Relaxed structures: In2Ga4N3As3

The amount of C in In2Ga4N3As3 was varied, by putting it in place of one N atom (site 3 of 3) in cells of 36 and 24 atoms. In each cell the atoms and the lattice relaxed.

C substituting for N (site 3 of 3) in In2Ga4N3As3 (P3m1), 16.7% C, relaxed in PBE (Quantum ESPRESSO):
24
Lattice="3.7083 0 0 -1.8541 3.2115 0 0 0 37.8684" pbc="T T T"
As 1.854 1.07 1.975
Ga 0 0 2.997
As 0 0 5.448
Ga 1.854 1.07 6.514
N 1.854 1.07 8.468
In 0 0 9.149
As 0 0 11.818
In 1.854 1.07 13.406
C 1.854 1.07 15.558
Ga 0 0 15.983
N 0 0 18.001
Ga 1.854 1.07 18.342
As 1.854 1.07 20.95
Ga 0 0 21.994
As 0 0 24.482
Ga 1.854 1.07 25.53
N 1.854 1.07 27.515
In 0 0 28.13
As 0 0 30.828
In 1.854 1.07 32.231
N 1.854 1.07 34.405
Ga 0 0 34.904
N 0 0 36.856
Ga 1.854 1.07 37.338
